Relaxed structures from a DFT study of Mo on B's site in BN (P63/mmc)

They can include metastable forms and reference structures, such as a clean host or a free molecule. Learned potentials proposed many of the starting structures, and made any amorphous part.

A periodic cell (B47MoN48, charge +3), relaxed in r2SCAN+rVV10:
96
Lattice="3.7508 -6.4965 6.5286 -7.5016 0 6.5286 -5.001 -8.662 0" pbc="T T T"
N -3.748 -3.589 1.52
B -2.492 -2.894 1.518
N -2.519 -1.459 1.512
B -3.715 -9.476 1.613
B -2.405 -7.205 1.62
N -2.498 -5.775 1.595
B -3.696 -4.99 1.583
B -1.226 -5.049 1.573
N -1.249 -3.612 1.55
B 0.008 -2.913 1.571
N 0.001 -1.449 1.587
B -1.278 -0.804 1.566
N -6.374 -8.005 1.736
N -3.634 -8.01 1.796
N -5.009 -5.64 1.761
Mo -5.017 -7.214 2.641
N -4.999 -7.218 4.797
B -3.749 -12.274 4.902
N -2.499 -11.552 4.916
N -5.001 -11.549 4.912
B -7.515 -10.113 4.924
B -5 -10.119 4.944
B -2.486 -10.117 4.923
N -8.753 -9.383 4.908
N -6.252 -9.386 4.943
N -3.748 -9.387 4.946
N -1.247 -9.386 4.904
B -8.769 -7.945 4.92
B -1.232 -7.947 4.913
N -7.505 -7.217 4.94
N -2.495 -7.218 4.945
N 0.003 -7.218 4.888
B -7.514 -5.767 4.935
B -2.488 -5.768 4.942
B 0.003 -5.775 4.892
N -1.251 -5.052 4.904
N 1.249 -5.052 4.899
N -6.253 -5.049 4.933
N -3.748 -5.05 4.942
B -6.256 -3.591 4.909
B -3.752 -3.594 4.921
B -1.251 -3.609 4.909
N -5.002 -2.885 4.899
N -2.501 -2.886 4.909
B -5.008 -1.44 4.893
B -6.296 -7.965 4.975
B -3.703 -7.966 4.975
B -5.001 -5.721 4.972
B -3.851 -13.695 8.101
N -6.26 -12.27 8.131
N -3.762 -12.266 8.109
B -7.508 -11.551 8.147
B -5.033 -11.533 8.112
B -2.569 -11.475 8.109
N -9.981 -10.135 8.116
N -7.498 -10.109 8.139
N -5.007 -10.1 8.121
N -2.519 -10.072 8.072
B -8.73 -9.398 8.127
B -6.254 -9.38 8.138
B -3.777 -9.357 8.108
B -1.258 -9.363 8.068
N -8.718 -7.947 8.115
N -6.242 -7.939 8.128
N -3.758 -7.928 8.121
N -1.259 -7.936 8.086
B -7.471 -7.214 8.129
B -2.512 -7.211 8.124
B -0.023 -7.223 8.064
N -7.498 -5.776 8.128
N -2.515 -5.776 8.141
N -0.04 -5.777 8.072
B -6.247 -5.056 8.15
B -1.288 -5.045 8.115
N -6.25 -3.614 8.134
B -4.989 -2.919 8.136
B -5.002 -7.209 8.154
N -5.007 -5.773 8.156
B -3.758 -5.057 8.162
N -3.747 -3.619 8.156
B -7.507 -14.437 11.42
N -8.753 -13.716 11.43
N -6.254 -13.715 11.44
B -8.749 -12.276 11.424
B -6.254 -12.272 11.425
N -7.5 -11.551 11.429
N -5 -11.55 11.431
B -7.495 -10.109 11.412
B -5.002 -10.103 11.411
N -6.249 -9.384 11.403
N -3.752 -9.381 11.415
B -6.247 -7.942 11.402
B -3.753 -7.937 11.407
N -5.001 -7.217 11.413
N -2.502 -7.217 11.422
B -5.001 -5.775 11.413

A periodic cell (B47MoN48, charge +1, atomic moments summing to 1.8 μB), relaxed in r2SCAN+rVV10:
96
Lattice="3.7508 -6.4965 6.5286 -7.5016 0 6.5286 -5.001 -8.662 0" pbc="T T T"
N -3.749 -3.59 1.48
N -1.252 -3.61 1.549
B -2.501 -2.888 1.489
N -2.518 -1.458 1.476
B -3.719 -9.429 1.613
B -2.448 -7.225 1.616
N -2.501 -5.776 1.611
B -1.247 -5.051 1.583
B -3.736 -5.014 1.585
B -0.001 -2.893 1.581
N 0 -1.445 1.609
B -1.277 -0.757 1.58
N -6.367 -8.001 1.736
N -5.008 -5.647 1.74
N -3.635 -8.009 1.764
Mo -5.009 -7.217 2.815
B -3.749 -12.274 4.891
N -2.499 -11.551 4.887
N -5.001 -11.549 4.916
B -7.511 -10.11 4.919
B -2.49 -10.114 4.915
N -8.752 -9.383 4.885
N -1.249 -9.384 4.875
B -8.764 -7.943 4.917
B -1.238 -7.945 4.901
N 0.001 -7.218 4.858
B 0.003 -5.775 4.877
N -1.251 -5.052 4.904
N 1.25 -5.052 4.871
B -6.255 -3.597 4.909
B -3.751 -3.599 4.917
B -1.25 -3.609 4.904
N -5.001 -2.887 4.882
N -2.501 -2.887 4.894
B -5.005 -1.441 4.864
B -5 -10.116 4.979
N -6.252 -9.387 4.994
N -3.748 -9.388 4.991
N -7.506 -7.217 4.994
N -5 -7.218 5.042
N -2.495 -7.218 4.983
B -7.512 -5.768 4.976
B -2.491 -5.77 4.97
N -6.254 -5.048 4.992
N -3.748 -5.049 4.99
B -6.285 -7.959 5.074
B -3.716 -7.96 5.067
B -5.002 -5.735 5.071
B -1.257 -9.372 8.039
B -0.014 -7.22 8.033
N -0.038 -5.776 8.045
B -3.808 -13.717 8.127
N -6.257 -12.271 8.126
B -7.503 -11.552 8.131
B -5.012 -11.545 8.135
B -2.528 -11.502 8.133
N -9.981 -10.135 8.07
N -7.496 -10.111 8.125
N -5.005 -10.103 8.131
N -2.52 -10.074 8.054
B -8.739 -9.394 8.094
B -6.252 -9.384 8.136
B -3.766 -9.366 8.104
N -8.717 -7.947 8.077
N -6.242 -7.94 8.131
N -3.758 -7.929 8.119
N -1.261 -7.935 8.055
B -7.483 -7.217 8.117
B -2.507 -7.214 8.105
N -7.502 -5.774 8.132
N -5.009 -5.772 8.15
N -2.515 -5.776 8.12
B -6.256 -5.05 8.146
B -3.758 -5.056 8.146
B -1.275 -5.05 8.095
N -6.253 -3.611 8.13
N -3.747 -3.619 8.132
B -4.992 -2.908 8.11
N -3.759 -12.269 8.156
B -5.002 -7.211 8.152
B -7.505 -14.436 11.391
N -8.752 -13.715 11.389
N -6.253 -13.715 11.411
B -8.75 -12.275 11.398
B -6.254 -12.271 11.409
N -7.5 -11.55 11.39
N -5 -11.549 11.431
B -7.498 -10.108 11.383
B -5.002 -10.104 11.396
N -6.25 -9.384 11.369
N -3.751 -9.382 11.393
B -6.249 -7.941 11.372
B -3.752 -7.937 11.377
N -5.001 -7.217 11.373
N -2.501 -7.218 11.381
B -5 -5.774 11.388

A periodic cell (B47MoN48, charge -1), relaxed in r2SCAN+rVV10:
96
Lattice="3.7508 -6.4965 6.5286 -7.5016 0 6.5286 -5.001 -8.662 0" pbc="T T T"
N -3.624 -8.013 1.356
B -3.717 -9.405 1.568
B -2.467 -7.237 1.573
N -2.498 -5.775 1.599
B -3.752 -5.019 1.593
N 0.001 -1.447 1.591
B -1.278 -0.738 1.588
B -1.253 -5.056 1.68
N -1.249 -3.61 1.725
B 0.001 -2.885 1.673
N -3.746 -3.591 1.804
B -2.501 -2.887 1.794
N -2.513 -1.457 1.798
B -3.764 -12.263 4.827
N -2.518 -11.541 4.82
N 1.234 -5.043 4.82
N -5.012 -11.542 4.876
B -7.507 -10.102 4.934
B -5.006 -10.1 4.895
B -2.505 -10.107 4.884
N -8.754 -9.382 4.933
N -6.255 -9.38 4.92
N -3.755 -9.38 4.9
N -1.25 -9.385 4.923
B -8.752 -7.935 4.891
B -6.25 -7.938 4.903
B -3.75 -7.94 4.905
B -1.247 -7.943 4.929
N -7.497 -7.217 4.898
N -4.999 -7.218 4.904
N -2.499 -7.219 4.924
N 0.001 -7.218 4.925
B -7.495 -5.776 4.887
B -4.998 -5.778 4.909
B -2.5 -5.776 4.924
B 0 -5.771 4.892
N -6.246 -5.056 4.907
N -3.749 -5.055 4.928
N -1.254 -5.051 4.918
B -6.248 -3.614 4.91
B -3.752 -3.611 4.939
B -1.256 -3.607 4.912
N -5 -2.892 4.937
N -2.504 -2.885 4.944
B -5.006 -1.446 4.913
Mo -1.246 -13.716 6.728
N -2.629 -14.511 7.869
N -1.251 -12.119 7.867
B -3.785 -13.732 8.087
N -3.753 -12.27 8.089
B -2.503 -11.51 8.09
N -6.252 -12.273 8.198
B -7.497 -11.554 8.207
B -4.997 -11.552 8.175
N -9.98 -10.133 8.25
N -7.492 -10.111 8.223
N -5 -10.105 8.209
B -8.74 -9.391 8.243
B -6.246 -9.386 8.219
B -3.758 -9.369 8.246
N -6.241 -7.942 8.222
N -3.756 -7.93 8.229
B -7.485 -7.22 8.237
B -5 -7.212 8.209
B -2.504 -7.215 8.244
N -7.5 -5.776 8.214
N -5.007 -5.773 8.179
N -2.511 -5.776 8.202
B -6.255 -5.052 8.202
B -3.755 -5.057 8.194
B -1.266 -5.054 8.231
N -6.249 -3.612 8.202
N -3.744 -3.619 8.191
B -4.99 -2.902 8.222
N -2.516 -10.077 8.279
B -1.253 -9.376 8.304
N -8.718 -7.946 8.259
N -1.258 -7.935 8.296
B -0.008 -7.219 8.298
N -0.032 -5.776 8.267
N -8.752 -13.716 11.053
B -7.505 -14.435 11.38
N -6.235 -13.705 11.361
B -8.752 -12.275 11.363
B -6.239 -12.266 11.363
N -7.485 -11.542 11.357
N -4.99 -11.548 11.398
B -7.498 -10.11 11.426
B -4.998 -10.108 11.42
N -6.248 -9.386 11.445
N -3.747 -9.394 11.418
B -3.75 -7.954 11.378
B -6.246 -7.942 11.43
N -4.999 -7.237 11.363
N -2.502 -7.238 11.375
B -4.999 -5.773 11.362

A periodic cell (B47MoN48, charge -3, atomic moments summing to 1.6 μB), relaxed in r2SCAN+rVV10:
96
Lattice="3.7508 -6.4965 6.5286 -7.5016 0 6.5286 -5.001 -8.662 0" pbc="T T T"
N -2.5 -5.771 1.621
B -1.265 -5.058 1.637
B -3.768 -5.035 1.553
B -2.51 -7.245 1.704
N -3.753 -3.588 1.734
N -1.25 -3.609 1.677
B -2.506 -2.886 1.73
B -0.001 -2.873 1.701
B -3.72 -9.366 1.831
N -2.52 -1.458 1.761
N 0.003 -1.446 1.8
B -1.274 -0.7 1.842
N -6.324 -7.972 1.918
N -3.671 -7.978 1.936
B -8.751 -7.921 4.837
N 1.215 -5.037 4.807
B -3.763 -12.269 4.852
N -5.016 -11.537 4.879
N -2.518 -11.542 4.885
B -7.509 -10.092 4.901
B -5.007 -10.096 4.901
B -2.505 -10.116 4.913
N -8.754 -9.378 4.883
N -6.255 -9.375 4.91
N -3.755 -9.378 4.922
N -1.251 -9.384 4.921
B -6.246 -7.929 4.865
B -3.75 -7.936 4.888
B -1.244 -7.941 4.912
N -7.49 -7.209 4.867
N -4.996 -7.212 4.919
N -2.498 -7.215 4.921
N -0.001 -7.217 4.887
B -7.494 -5.771 4.85
B -4.998 -5.777 4.885
B -2.501 -5.773 4.893
B 0 -5.762 4.852
N -6.243 -5.052 4.873
N -3.75 -5.051 4.895
N -1.262 -5.044 4.876
B -6.247 -3.611 4.857
B -3.752 -3.608 4.889
B -1.257 -3.601 4.886
N -4.997 -2.893 4.876
N -2.507 -2.878 4.906
B -5.014 -1.44 4.861
Mo -1.238 -13.918 6.834
N -1.251 -12.13 7.801
N -6.251 -12.274 8.144
N -3.751 -12.267 8.139
B -4.986 -11.559 8.147
B -2.485 -11.529 8.07
N -7.491 -10.114 8.144
B -6.245 -9.389 8.141
N -6.245 -7.945 8.137
B -7.496 -7.222 8.142
N -7.501 -5.776 8.15
N -5.005 -5.775 8.149
N -3.745 -3.618 8.148
B -3.739 -13.739 8.233
B -7.495 -11.557 8.153
N -9.978 -10.131 8.237
N -4.999 -10.105 8.153
N -2.511 -10.077 8.241
B -8.743 -9.39 8.184
B -3.752 -9.375 8.202
B -1.254 -9.372 8.238
N -8.723 -7.948 8.168
N -3.757 -7.932 8.188
N -1.26 -7.93 8.214
B -5.003 -7.215 8.164
B -2.506 -7.213 8.194
B -0.005 -7.215 8.231
N -2.51 -5.775 8.152
N -0.025 -5.777 8.184
B -6.256 -5.052 8.168
B -3.754 -5.057 8.165
B -1.256 -5.058 8.164
N -6.25 -3.612 8.182
B -4.994 -2.896 8.193
N -8.753 -13.718 11.173
N -6.218 -13.698 11.315
B -6.241 -12.271 11.347
B -3.75 -7.948 11.349
N -7.488 -11.545 11.389
N -4.987 -11.544 11.357
B -7.499 -10.121 11.413
B -4.999 -10.107 11.371
N -6.25 -9.39 11.387
N -3.746 -9.397 11.362
B -6.239 -7.942 11.387
N -5.003 -7.245 11.357
N -2.5 -7.246 11.357
B -8.753 -12.306 11.477
B -7.501 -14.419 11.556
B -4.998 -5.758 11.553

A periodic cell (B47MoN48, charge -2, atomic moments summing to 0.9 μB), relaxed in r2SCAN+rVV10:
96
Lattice="3.7508 -6.4965 6.5286 -7.5016 0 6.5286 -5.001 -8.662 0" pbc="T T T"
B -3.767 -5.02 1.589
B -1.284 -0.724 1.584
N -2.503 -5.77 1.688
B -1.261 -5.055 1.705
N -1.254 -3.608 1.727
B -0.003 -2.878 1.703
N -0.005 -1.446 1.684
B -3.739 -9.372 1.808
B -2.507 -7.234 1.808
N -3.754 -3.587 1.817
B -2.509 -2.882 1.808
N -2.52 -1.452 1.807
N -3.702 -7.97 1.904
B -3.758 -12.267 4.873
N -5.015 -11.541 4.895
N -2.517 -11.542 4.863
B -7.512 -10.098 4.924
B -5.007 -10.101 4.91
B -2.505 -10.115 4.906
N -8.761 -9.378 4.914
N -6.259 -9.379 4.921
N -3.757 -9.381 4.928
N -1.253 -9.383 4.921
B -8.758 -7.928 4.868
B -6.252 -7.936 4.906
B -3.752 -7.94 4.916
B -1.248 -7.942 4.937
N -7.5 -7.215 4.89
N -5.002 -7.217 4.935
N -0.002 -7.217 4.924
B -7.498 -5.773 4.876
B -4.999 -5.778 4.924
B -2.5 -5.775 4.942
B 0.006 -5.767 4.911
N -6.247 -5.055 4.912
N -3.751 -5.053 4.944
N -1.256 -5.048 4.932
N 1.235 -5.043 4.865
B -6.252 -3.614 4.906
B -3.755 -3.61 4.942
B -1.256 -3.605 4.922
N -5.004 -2.89 4.938
N -2.508 -2.882 4.943
B -5.015 -1.444 4.9
N -2.501 -7.217 4.952
Mo -0.98 -13.863 6.721
N -2.614 -14.537 7.737
N -1.221 -12.115 7.733
B -3.752 -13.746 7.96
N -3.743 -12.275 7.968
B -2.476 -11.53 7.965
N -6.248 -12.272 8.142
B -4.983 -11.561 8.096
B -7.497 -11.553 8.175
N -7.497 -10.108 8.191
N -4.999 -10.109 8.155
N -2.512 -10.088 8.222
B -6.247 -9.388 8.181
B -3.752 -9.378 8.201
N -6.246 -7.943 8.188
N -3.758 -7.933 8.21
B -7.496 -7.22 8.231
B -5.003 -7.213 8.19
B -2.507 -7.213 8.224
N -7.502 -5.776 8.221
N -5.007 -5.773 8.166
N -2.509 -5.773 8.178
N -0.02 -5.775 8.204
B -6.256 -5.05 8.206
B -3.755 -5.053 8.18
B -1.256 -5.055 8.184
N -6.251 -3.611 8.218
N -3.747 -3.614 8.164
B -4.995 -2.893 8.228
N -9.989 -10.125 8.297
B -8.749 -9.386 8.269
B -1.259 -9.376 8.283
N -8.73 -7.942 8.297
N -1.264 -7.932 8.281
B -0.01 -7.215 8.273
N -8.766 -13.709 11.005
B -7.52 -14.426 11.315
N -6.239 -13.696 11.321
B -6.246 -12.257 11.327
N -7.488 -11.536 11.315
N -5.006 -7.237 11.331
B -8.754 -12.3 11.41
N -4.991 -11.545 11.373
B -7.501 -10.113 11.398
B -5.003 -10.106 11.395
N -6.25 -9.385 11.409
N -3.75 -9.395 11.403
B -3.761 -7.952 11.357
B -6.245 -7.938 11.405
N -2.512 -7.24 11.35
B -4.976 -5.759 11.419

A periodic cell (B47MoN48, atomic moments summing to 0.9 μB), relaxed in r2SCAN+rVV10:
96
Lattice="3.7508 -6.4965 6.5286 -7.5016 0 6.5286 -5.001 -8.662 0" pbc="T T T"
N -3.635 -8.024 1.424
B -3.718 -9.427 1.599
B -2.466 -7.236 1.616
N -2.504 -5.779 1.641
B -3.75 -5.021 1.644
N 0.003 -1.452 1.61
B -1.271 -0.738 1.624
B -1.253 -5.057 1.694
N -1.25 -3.613 1.723
B 0 -2.893 1.673
N -3.747 -3.591 1.795
B -2.499 -2.886 1.782
N -2.51 -1.455 1.785
B -3.765 -12.269 4.827
N -2.507 -11.546 4.77
N -5.007 -11.546 4.881
B -7.503 -10.107 4.931
B -5.005 -10.103 4.897
B -2.505 -10.1 4.855
N -8.754 -9.384 4.912
N -6.254 -9.384 4.923
N -3.753 -9.384 4.896
N -1.251 -9.385 4.894
B -8.743 -7.943 4.867
B -6.249 -7.941 4.911
B -3.752 -7.94 4.913
B -1.25 -7.939 4.929
N -7.5 -7.219 4.901
N -5.001 -7.22 4.92
N -2.501 -7.22 4.93
N 0 -7.218 4.945
B -7.499 -5.777 4.892
B -5.001 -5.779 4.922
B -2.503 -5.776 4.935
B -0.004 -5.772 4.92
N -6.251 -5.056 4.916
N -3.753 -5.055 4.939
N -1.254 -5.053 4.931
N 1.239 -5.045 4.866
B -6.251 -3.615 4.911
B -3.753 -3.612 4.942
B -1.255 -3.61 4.922
N -5.003 -2.89 4.932
N -2.504 -2.888 4.947
B -4.999 -1.45 4.888
Mo -1.221 -13.697 6.847
N -2.606 -14.496 7.962
N -1.265 -12.127 7.955
B -3.782 -13.724 8.127
N -3.755 -12.264 8.119
B -2.521 -11.498 8.14
N -6.252 -12.271 8.176
B -7.497 -11.553 8.176
B -5.002 -11.546 8.171
N -9.977 -10.141 8.234
N -7.493 -10.111 8.196
N -5.002 -10.101 8.201
B -8.739 -9.394 8.222
B -6.248 -9.383 8.203
B -3.763 -9.363 8.239
N -8.721 -7.948 8.247
N -6.242 -7.941 8.214
N -3.756 -7.926 8.219
B -7.485 -7.221 8.231
B -5.001 -7.211 8.2
B -2.502 -7.216 8.223
N -7.502 -5.778 8.218
N -5.006 -5.773 8.177
N -2.509 -5.776 8.191
B -6.255 -5.054 8.197
B -3.754 -5.06 8.17
B -1.263 -5.052 8.205
N -6.25 -3.615 8.195
N -3.742 -3.622 8.177
B -4.99 -2.909 8.201
N -2.519 -10.069 8.281
B -1.253 -9.372 8.294
N -1.255 -7.934 8.274
B -0.005 -7.217 8.279
N -0.028 -5.774 8.254
N -8.745 -13.712 11.149
B -7.474 -14.45 11.229
B -8.75 -12.242 11.21
N -6.242 -13.712 11.304
B -6.24 -12.267 11.317
N -7.494 -11.544 11.29
N -2.5 -7.226 11.331
N -4.999 -11.55 11.395
B -7.5 -10.099 11.391
B -5.001 -10.107 11.419
N -6.251 -9.386 11.437
N -3.751 -9.39 11.42
B -3.756 -7.952 11.378
B -6.25 -7.941 11.45
N -4.999 -7.232 11.409
B -5.005 -5.776 11.428

A periodic cell (B47MoN48, atomic moments summing to 2.6 μB), relaxed in r2SCAN+rVV10:
96
Lattice="3.7508 -6.4965 6.5286 -7.5016 0 6.5286 -5.001 -8.662 0" pbc="T T T"
N -3.63 -7.984 1.285
N 0.001 -1.442 1.454
B -1.266 -0.723 1.457
B -2.47 -7.24 1.612
B -0.001 -2.882 1.582
N -2.506 -5.78 1.744
B -1.254 -5.056 1.695
N -1.248 -3.61 1.68
B -2.495 -2.881 1.741
N -2.504 -1.45 1.659
B -3.75 -5.029 1.949
N -3.738 -3.588 1.88
N -5.002 -5.694 2.082
B -3.764 -12.276 4.803
N -2.504 -11.557 4.826
N 1.245 -5.058 4.756
N -5.001 -11.55 4.874
B -7.499 -10.106 4.918
B -5.002 -10.104 4.902
B -2.503 -10.103 4.894
N -8.75 -9.385 4.887
N -6.249 -9.384 4.918
N -3.749 -9.386 4.917
N -1.25 -9.389 4.921
B -8.743 -7.944 4.85
B -6.246 -7.939 4.925
B -3.753 -7.939 4.941
B -1.253 -7.94 4.922
N -7.499 -7.22 4.903
N -2.5 -7.22 4.945
N -0.001 -7.221 4.886
B -7.497 -5.778 4.918
B -0.007 -5.778 4.855
N -1.25 -5.053 4.915
B -6.251 -3.612 4.937
B -1.253 -3.61 4.911
N -5.001 -2.889 4.943
N -2.499 -2.887 4.946
B -4.996 -1.451 4.872
N -4.999 -7.22 4.967
B -5 -5.778 4.954
B -2.502 -5.775 4.951
N -6.252 -5.053 4.963
N -3.748 -5.053 4.981
B -3.75 -3.611 4.962
Mo -1.244 -13.329 6.983
N -2.618 -14.479 7.796
B -11.231 -9.39 7.98
B -3.78 -13.736 8.113
N -5.009 -5.779 8.149
B -3.758 -5.064 8.148
N -6.252 -3.613 8.134
B -4.997 -2.898 8.146
N -6.25 -12.281 8.174
N -3.742 -12.278 8.239
B -7.497 -11.56 8.165
B -4.994 -11.559 8.209
N -9.99 -10.125 8.15
N -7.495 -10.119 8.185
N -4.999 -10.114 8.222
B -8.743 -9.397 8.185
B -6.247 -9.394 8.196
N -8.722 -7.954 8.238
N -6.243 -7.95 8.19
N -3.755 -7.94 8.19
N -1.255 -7.945 8.246
B -7.488 -7.227 8.211
B -5.002 -7.222 8.166
B -2.503 -7.227 8.198
B -0.005 -7.227 8.21
N -7.504 -5.782 8.182
N -2.512 -5.784 8.171
N -0.03 -5.785 8.213
B -6.259 -5.056 8.15
B -1.265 -5.062 8.192
N -3.748 -3.622 8.162
B -3.756 -9.378 8.259
N -2.515 -10.084 8.387
B -1.251 -9.381 8.358
B -2.501 -11.525 8.459
B -7.482 -14.462 11.23
N -8.752 -13.735 11.168
B -8.753 -12.267 11.245
B -5.021 -5.799 11.223
N -6.246 -13.72 11.293
B -6.238 -12.278 11.344
B -3.751 -7.951 11.337
N -5.005 -7.232 11.293
N -2.498 -7.232 11.302
N -7.499 -11.559 11.364
N -5 -11.553 11.418
B -7.503 -10.105 11.425
B -5.001 -10.109 11.427
N -6.254 -9.39 11.429
N -3.753 -9.388 11.423
B -6.257 -7.947 11.385

A periodic cell (B47MoN48, charge +2, atomic moments summing to 0.9 μB), relaxed in r2SCAN+rVV10:
96
Lattice="3.7508 -6.4965 6.5286 -7.5016 0 6.5286 -5.001 -8.662 0" pbc="T T T"
N -3.751 -3.594 1.507
N -1.251 -3.612 1.548
B -2.497 -2.891 1.507
N -2.516 -1.458 1.494
B -1.275 -0.775 1.547
B -3.712 -9.459 1.644
N -6.351 -7.993 1.622
B -2.438 -7.214 1.599
N -2.502 -5.777 1.571
B -1.24 -5.052 1.563
B -3.718 -5.009 1.576
B 0.003 -2.906 1.584
N 0.003 -1.447 1.611
N -3.638 -8.016 1.81
N -5.013 -5.639 1.799
Mo -5.048 -7.242 2.716
B -3.748 -12.274 4.897
N -2.499 -11.551 4.905
N -5.001 -11.549 4.914
B -7.513 -10.111 4.912
B -2.487 -10.116 4.926
N -8.752 -9.383 4.889
N -1.247 -9.385 4.894
B -8.766 -7.944 4.907
B -1.234 -7.945 4.91
N -5 -7.218 4.909
N 0.002 -7.218 4.87
B 0.003 -5.775 4.881
N -1.251 -5.052 4.902
N 1.25 -5.052 4.88
B -6.255 -3.593 4.918
B -3.751 -3.596 4.925
B -1.25 -3.609 4.905
N -5.001 -2.886 4.897
N -2.5 -2.886 4.9
B -5.006 -1.44 4.879
B -4.999 -10.118 4.961
N -6.251 -9.386 4.956
N -3.747 -9.388 4.976
B -6.29 -7.962 5.013
B -3.708 -7.963 5.026
N -7.504 -7.217 4.952
N -2.495 -7.218 4.969
B -7.513 -5.767 4.952
B -2.489 -5.769 4.959
B -5 -5.726 5.028
N -6.253 -5.048 4.972
N -3.748 -5.049 4.975
B -0.015 -7.219 8.047
B -3.819 -13.706 8.085
N -6.256 -12.27 8.136
N -3.756 -12.264 8.148
B -7.504 -11.553 8.145
B -5.021 -11.537 8.136
N -9.979 -10.14 8.108
N -7.498 -10.11 8.137
N -5.006 -10.1 8.135
N -2.521 -10.067 8.086
B -8.736 -9.397 8.117
B -6.255 -9.382 8.14
B -3.773 -9.358 8.114
B -1.258 -9.365 8.068
N -8.727 -7.947 8.091
N -6.246 -7.939 8.126
N -3.759 -7.926 8.118
N -1.257 -7.935 8.077
B -7.482 -7.216 8.117
B -2.507 -7.212 8.118
N -7.502 -5.776 8.121
N -5.008 -5.772 8.149
N -2.512 -5.776 8.134
N -0.033 -5.775 8.055
B -6.253 -5.055 8.145
B -1.277 -5.048 8.11
N -6.252 -3.615 8.137
N -3.746 -3.621 8.147
B -4.989 -2.917 8.129
B -2.55 -11.478 8.16
B -5.004 -7.209 8.15
B -3.756 -5.058 8.155
B -7.506 -14.436 11.401
N -8.752 -13.715 11.404
N -6.253 -13.715 11.42
B -8.749 -12.275 11.409
B -6.253 -12.271 11.413
N -7.5 -11.551 11.409
N -4.999 -11.549 11.428
B -7.496 -10.108 11.399
B -5.002 -10.103 11.404
N -6.249 -9.384 11.386
N -3.751 -9.381 11.409
B -6.248 -7.941 11.384
B -3.753 -7.936 11.392
N -5.001 -7.217 11.388
N -2.501 -7.217 11.402
B -5 -5.774 11.397

A periodic cell (B47MoN48, charge -2, atomic moments summing to 0.9 μB), relaxed in r2SCAN+rVV10:
96
Lattice="3.7508 -6.4965 6.5286 -7.5016 0 6.5286 -5.001 -8.662 0" pbc="T T T"
N -2.503 -5.757 1.407
N -0.016 -1.448 1.418
B -1.265 -5.051 1.487
N -3.757 -3.58 1.476
N -1.258 -3.603 1.5
B -2.511 -2.878 1.464
B -0.007 -2.871 1.495
N -2.528 -1.449 1.488
B -3.753 -5.027 1.563
B -1.272 -0.729 1.576
N -6.279 -8.022 1.895
N -4.941 -5.707 1.885
Mo -4.432 -7.545 2.707
B -2.489 -10.111 4.808
N -3.749 -9.385 4.805
N -1.241 -9.381 4.808
B -1.233 -7.939 4.798
N -2.487 -7.207 4.805
N 0.013 -7.215 4.833
B -3.739 -12.27 4.875
N -4.994 -11.547 4.868
N -2.493 -11.546 4.862
B -7.504 -10.097 4.94
B -5.001 -10.108 4.875
N -6.247 -9.385 4.947
B -6.262 -7.937 4.926
B -3.745 -7.934 4.868
N -7.497 -7.213 4.911
B -7.496 -5.771 4.878
B -4.997 -5.756 4.902
B -2.486 -5.762 4.858
B 0.018 -5.77 4.853
N -6.244 -5.046 4.872
N -3.736 -5.044 4.909
N -1.237 -5.047 4.85
N 1.259 -5.048 4.885
B -6.242 -3.601 4.857
B -3.744 -3.601 4.884
B -1.242 -3.604 4.871
N -4.991 -2.884 4.87
N -2.49 -2.883 4.894
N -8.746 -9.38 4.994
B -8.764 -7.925 4.997
N -5.005 -7.205 4.983
B -5.012 -1.43 4.979
N -9.986 -7.205 5.094
N -6.245 -0.73 5.081
N -11.108 -8.026 7.209
B -11.252 -9.316 7.909
B -10.055 -7.249 7.896
N -2.5 -10.104 8.149
B -1.258 -9.374 8.085
N -8.752 -7.942 8.136
N -1.267 -7.928 8.094
B -7.519 -7.22 8.147
B -2.51 -7.208 8.147
B -0.01 -7.212 8.097
N -7.505 -5.771 8.089
B -6.261 -5.044 8.126
N -6.255 -3.604 8.1
N -6.242 -12.271 8.222
B -7.495 -11.549 8.218
N -9.998 -10.101 8.153
N -7.495 -10.108 8.212
N -4.994 -10.111 8.206
B -8.754 -9.381 8.165
B -6.247 -9.388 8.202
B -3.744 -9.386 8.171
N -6.255 -7.941 8.184
N -3.759 -7.936 8.153
B -5.009 -7.214 8.175
N -5.006 -5.769 8.173
N -2.506 -5.766 8.162
N -0.001 -5.773 8.171
B -1.244 -5.053 8.193
B -3.755 -5.044 8.191
N -3.75 -3.603 8.203
B -5.006 -2.867 8.165
B -3.709 -13.746 8.32
N -3.727 -12.283 8.333
B -4.974 -11.564 8.254
B -2.449 -11.568 8.306
N -4.99 -11.546 11.392
B -7.489 -10.114 11.395
B -4.987 -10.106 11.376
N -6.24 -9.382 11.378
N -3.739 -9.382 11.372
B -6.229 -7.936 11.406
B -8.745 -12.289 11.523
B -6.241 -12.286 11.505
N -7.494 -11.547 11.48
B -3.724 -7.93 11.495
N -4.99 -7.214 11.486
B -4.975 -5.76 11.533
N -8.761 -13.701 11.668
B -7.497 -14.434 12.128
